Relaxed structures: AlNbO4

A uniaxial stress strained AlNbO4 along [100]. Positive strain is tensile. Indices refer to the conventional cell of the ordered crystal (Cmmm). On the tetragonal axes of the simpler crystal in which Al and Nb aren't told apart, [100] is of the type <110>. The atoms and the rest of the lattice relaxed, so that the only stress is the imposed one.

AlNbO4 (Cmmm), relaxed in HSE06 (VASP):
{"group": "Cmmm", "cell": {"a": 6.356, "b": 6.489, "c": 2.977}, "sites": [["Al", "2c", 0, 0.5, 0.5], ["Nb", "2a", 0, 0, 0], ["O", "4g", 0.1924, 0.5, 0], ["O", "4j", 0, 0.2, 0.5]]}

AlNbO4 (Cmmm), relaxed in PBEsol (VASP):
{"group": "Cmmm", "cell": {"a": 6.381, "b": 6.511, "c": 2.975}, "sites": [["Al", "2c", 0, 0.5, 0.5], ["Nb", "2a", 0, 0, 0], ["O", "4g", 0.1922, 0.5, 0], ["O", "4j", 0, 0.2011, 0.5]]}

AlNbO4 (Cmmm), relaxed in SCAN+rVV10 (VASP):
{"group": "Cmmm", "cell": {"a": 6.361, "b": 6.463, "c": 2.982}, "sites": [["Al", "2c", 0, 0.5, 0.5], ["Nb", "2a", 0, 0, 0], ["O", "4g", 0.1917, 0.5, 0], ["O", "4j", 0, 0.2023, 0.5]]}

AlNbO4 (Cmmm), relaxed in SCAN (VASP):
{"group": "Cmmm", "cell": {"a": 6.367, "b": 6.475, "c": 2.982}, "sites": [["Al", "2c", 0, 0.5, 0.5], ["Nb", "2a", 0, 0, 0], ["O", "4g", 0.1917, 0.5, 0], ["O", "4j", 0, 0.202, 0.5]]}

AlNbO4 (Cmmm), -3% uniaxial strain along [100], relaxed in HSE06 (VASP):
{"group": "Cmmm", "cell": {"a": 6.166, "b": 6.485, "c": 2.996}, "sites": [["Al", "2c", 0, 0.5, 0.5], ["Nb", "2a", 0, 0, 0], ["O", "4g", 0.1898, 0.5, 0], ["O", "4j", 0, 0.2001, 0.5]]}

AlNbO4 (Cmmm), -3% uniaxial strain along [100], relaxed in PBEsol (VASP):
{"group": "Cmmm", "cell": {"a": 6.189, "b": 6.505, "c": 2.995}, "sites": [["Al", "2c", 0, 0.5, 0.5], ["Nb", "2a", 0, 0, 0], ["O", "4g", 0.1895, 0.5, 0], ["O", "4j", 0, 0.201, 0.5]]}

AlNbO4 (Cmmm), -3% uniaxial strain along [100], relaxed in r2SCAN (VASP):
{"group": "Cmmm", "cell": {"a": 6.187, "b": 6.487, "c": 3.005}, "sites": [["Al", "2c", 0, 0.5, 0.5], ["Nb", "2a", 0, 0, 0], ["O", "4g", 0.1892, 0.5, 0], ["O", "4j", 0, 0.2019, 0.5]]}

AlNbO4 (Cmmm), -3% uniaxial strain along [100], relaxed in LDA (Quantum ESPRESSO):
{"group": "Cmmm", "cell": {"a": 6.149, "b": 6.447, "c": 2.979}, "sites": [["Al", "2c", 0, 0.5, 0.5], ["Nb", "2a", 0, 0, 0], ["O", "4g", 0.1891, 0.5, 0], ["O", "4j", 0, 0.2019, 0.5]]}

AlNbO4 (Cmmm), -3% uniaxial strain along [100], relaxed in SCAN+rVV10 (VASP):
{"group": "Cmmm", "cell": {"a": 6.17, "b": 6.46, "c": 3.0}, "sites": [["Al", "2c", 0, 0.5, 0.5], ["Nb", "2a", 0, 0, 0], ["O", "4g", 0.1891, 0.5, 0], ["O", "4j", 0, 0.2023, 0.5]]}

AlNbO4 (Cmmm), -3% uniaxial strain along [100], relaxed in SCAN (VASP):
{"group": "Cmmm", "cell": {"a": 6.176, "b": 6.472, "c": 3.001}, "sites": [["Al", "2c", 0, 0.5, 0.5], ["Nb", "2a", 0, 0, 0], ["O", "4g", 0.1892, 0.5, 0], ["O", "4j", 0, 0.202, 0.5]]}

AlNbO4 (Cmmm), -1.5% uniaxial strain along [100], relaxed in HSE06 (VASP):
{"group": "Cmmm", "cell": {"a": 6.261, "b": 6.488, "c": 2.985}, "sites": [["Al", "2c", 0, 0.5, 0.5], ["Nb", "2a", 0, 0, 0], ["O", "4g", 0.1911, 0.5, 0], ["O", "4j", 0, 0.2, 0.5]]}

AlNbO4 (Cmmm), -1.5% uniaxial strain along [100], relaxed in PBEsol (VASP):
{"group": "Cmmm", "cell": {"a": 6.285, "b": 6.509, "c": 2.984}, "sites": [["Al", "2c", 0, 0.5, 0.5], ["Nb", "2a", 0, 0, 0], ["O", "4g", 0.1909, 0.5, 0], ["O", "4j", 0, 0.2011, 0.5]]}

AlNbO4 (Cmmm), -1.5% uniaxial strain along [100], relaxed in r2SCAN (VASP):
{"group": "Cmmm", "cell": {"a": 6.283, "b": 6.489, "c": 2.995}, "sites": [["Al", "2c", 0, 0.5, 0.5], ["Nb", "2a", 0, 0, 0], ["O", "4g", 0.1905, 0.5, 0], ["O", "4j", 0, 0.2019, 0.5]]}

AlNbO4 (Cmmm), -1.5% uniaxial strain along [100], relaxed in LDA (Quantum ESPRESSO):
{"group": "Cmmm", "cell": {"a": 6.244, "b": 6.45, "c": 2.969}, "sites": [["Al", "2c", 0, 0.5, 0.5], ["Nb", "2a", 0, 0, 0], ["O", "4g", 0.1906, 0.5, 0], ["O", "4j", 0, 0.202, 0.5]]}

AlNbO4 (Cmmm), -1.5% uniaxial strain along [100], relaxed in SCAN+rVV10 (VASP):
{"group": "Cmmm", "cell": {"a": 6.266, "b": 6.463, "c": 2.99}, "sites": [["Al", "2c", 0, 0.5, 0.5], ["Nb", "2a", 0, 0, 0], ["O", "4g", 0.1905, 0.5, 0], ["O", "4j", 0, 0.2023, 0.5]]}

AlNbO4 (Cmmm), -1.5% uniaxial strain along [100], relaxed in SCAN (VASP):
{"group": "Cmmm", "cell": {"a": 6.272, "b": 6.475, "c": 2.991}, "sites": [["Al", "2c", 0, 0.5, 0.5], ["Nb", "2a", 0, 0, 0], ["O", "4g", 0.1905, 0.5, 0], ["O", "4j", 0, 0.202, 0.5]]}

AlNbO4 (Cmmm), +1.5% uniaxial strain along [100], relaxed in HSE06 (VASP):
{"group": "Cmmm", "cell": {"a": 6.452, "b": 6.49, "c": 2.969}, "sites": [["Al", "2c", 0, 0.5, 0.5], ["Nb", "2a", 0, 0, 0], ["O", "4g", 0.1936, 0.5, 0], ["O", "4j", 0, 0.1999, 0.5]]}

AlNbO4 (Cmmm), +1.5% uniaxial strain along [100], relaxed in PBEsol (VASP):
{"group": "Cmmm", "cell": {"a": 6.477, "b": 6.511, "c": 2.968}, "sites": [["Al", "2c", 0, 0.5, 0.5], ["Nb", "2a", 0, 0, 0], ["O", "4g", 0.1934, 0.5, 0], ["O", "4j", 0, 0.2011, 0.5]]}

AlNbO4 (Cmmm), +1.5% uniaxial strain along [100], relaxed in r2SCAN (VASP):
{"group": "Cmmm", "cell": {"a": 6.474, "b": 6.49, "c": 2.979}, "sites": [["Al", "2c", 0, 0.5, 0.5], ["Nb", "2a", 0, 0, 0], ["O", "4g", 0.1929, 0.5, 0], ["O", "4j", 0, 0.2019, 0.5]]}

AlNbO4 (Cmmm), +1.5% uniaxial strain along [100], relaxed in LDA (Quantum ESPRESSO):
{"group": "Cmmm", "cell": {"a": 6.434, "b": 6.452, "c": 2.951}, "sites": [["Al", "2c", 0, 0.5, 0.5], ["Nb", "2a", 0, 0, 0], ["O", "4g", 0.1932, 0.5, 0], ["O", "4j", 0, 0.2021, 0.5]]}

AlNbO4 (Cmmm), +1.5% uniaxial strain along [100], relaxed in SCAN+rVV10 (VASP):
{"group": "Cmmm", "cell": {"a": 6.456, "b": 6.463, "c": 2.974}, "sites": [["Al", "2c", 0, 0.5, 0.5], ["Nb", "2a", 0, 0, 0], ["O", "4g", 0.1929, 0.5, 0], ["O", "4j", 0, 0.2023, 0.5]]}

AlNbO4 (Cmmm), +1.5% uniaxial strain along [100], relaxed in SCAN (VASP):
{"group": "Cmmm", "cell": {"a": 6.463, "b": 6.475, "c": 2.975}, "sites": [["Al", "2c", 0, 0.5, 0.5], ["Nb", "2a", 0, 0, 0], ["O", "4g", 0.1929, 0.5, 0], ["O", "4j", 0, 0.202, 0.5]]}

AlNbO4 (Cmmm), +3% uniaxial strain along [100], relaxed in HSE06 (VASP):
{"group": "Cmmm", "cell": {"a": 6.489, "b": 6.547, "c": 2.963}, "sites": [["Al", "2c", 0, 0.5, 0.5], ["Nb", "2a", 0, 0, 0], ["O", "4h", 0.1999, 0, 0.5], ["O", "4i", 0, 0.3054, 0]]}

AlNbO4 (Cmmm), +3% uniaxial strain along [100], relaxed in PBEsol (VASP):
{"group": "Cmmm", "cell": {"a": 6.51, "b": 6.572, "c": 2.961}, "sites": [["Al", "2c", 0, 0.5, 0.5], ["Nb", "2a", 0, 0, 0], ["O", "4h", 0.2011, 0, 0.5], ["O", "4i", 0, 0.3055, 0]]}

AlNbO4 (Cmmm), +3% uniaxial strain along [100], relaxed in r2SCAN (VASP):
{"group": "Cmmm", "cell": {"a": 6.488, "b": 6.57, "c": 2.973}, "sites": [["Al", "2c", 0, 0.5, 0.5], ["Nb", "2a", 0, 0, 0], ["O", "4h", 0.2019, 0, 0.5], ["O", "4i", 0, 0.3061, 0]]}

AlNbO4 (Cmmm), +3% uniaxial strain along [100], relaxed in LDA (Quantum ESPRESSO):
{"group": "Cmmm", "cell": {"a": 6.451, "b": 6.53, "c": 2.945}, "sites": [["Al", "2c", 0, 0.5, 0.5], ["Nb", "2a", 0, 0, 0], ["O", "4h", 0.2021, 0, 0.5], ["O", "4i", 0, 0.3057, 0]]}

AlNbO4 (Cmmm), +3% uniaxial strain along [100], relaxed in SCAN+rVV10 (VASP):
{"group": "Cmmm", "cell": {"a": 6.461, "b": 6.552, "c": 2.968}, "sites": [["Al", "2c", 0, 0.5, 0.5], ["Nb", "2a", 0, 0, 0], ["O", "4h", 0.2024, 0, 0.5], ["O", "4i", 0, 0.306, 0]]}

AlNbO4 (Cmmm), +3% uniaxial strain along [100], relaxed in SCAN (VASP):
{"group": "Cmmm", "cell": {"a": 6.473, "b": 6.558, "c": 2.969}, "sites": [["Al", "2c", 0, 0.5, 0.5], ["Nb", "2a", 0, 0, 0], ["O", "4h", 0.202, 0, 0.5], ["O", "4i", 0, 0.3061, 0]]}

AlNbO4 (Cmmm), +3% uniaxial strain along [100], other dimensions held, relaxed in HSE06 (VASP):
{"group": "Cmmm", "cell": {"a": 6.49, "b": 6.547, "c": 2.976}, "sites": [["Al", "2c", 0, 0.5, 0.5], ["Nb", "2a", 0, 0, 0], ["O", "4h", 0.1996, 0, 0.5], ["O", "4i", 0, 0.3053, 0]]}

AlNbO4 (Cmmm), +3% uniaxial strain along [100], other dimensions held, relaxed in PBEsol (VASP):
{"group": "Cmmm", "cell": {"a": 6.511, "b": 6.572, "c": 2.975}, "sites": [["Al", "2c", 0, 0.5, 0.5], ["Nb", "2a", 0, 0, 0], ["O", "4h", 0.2008, 0, 0.5], ["O", "4i", 0, 0.3055, 0]]}

AlNbO4 (Cmmm), +3% uniaxial strain along [100], other dimensions held, relaxed in r2SCAN (VASP):
{"group": "Cmmm", "cell": {"a": 6.49, "b": 6.57, "c": 2.986}, "sites": [["Al", "2c", 0, 0.5, 0.5], ["Nb", "2a", 0, 0, 0], ["O", "4h", 0.2016, 0, 0.5], ["O", "4i", 0, 0.3061, 0]]}

AlNbO4 (Cmmm), +3% uniaxial strain along [100], other dimensions held, relaxed in LDA (Quantum ESPRESSO):
{"group": "Cmmm", "cell": {"a": 6.452, "b": 6.53, "c": 2.959}, "sites": [["Al", "2c", 0, 0.5, 0.5], ["Nb", "2a", 0, 0, 0], ["O", "4h", 0.2017, 0, 0.5], ["O", "4i", 0, 0.3057, 0]]}

AlNbO4 (Cmmm), +3% uniaxial strain along [100], other dimensions held, relaxed in SCAN+rVV10 (VASP):
{"group": "Cmmm", "cell": {"a": 6.463, "b": 6.552, "c": 2.982}, "sites": [["Al", "2c", 0, 0.5, 0.5], ["Nb", "2a", 0, 0, 0], ["O", "4h", 0.202, 0, 0.5], ["O", "4i", 0, 0.306, 0]]}

AlNbO4 (Cmmm), +3% uniaxial strain along [100], other dimensions held, relaxed in SCAN (VASP):
{"group": "Cmmm", "cell": {"a": 6.475, "b": 6.558, "c": 2.983}, "sites": [["Al", "2c", 0, 0.5, 0.5], ["Nb", "2a", 0, 0, 0], ["O", "4h", 0.2017, 0, 0.5], ["O", "4i", 0, 0.3061, 0]]}
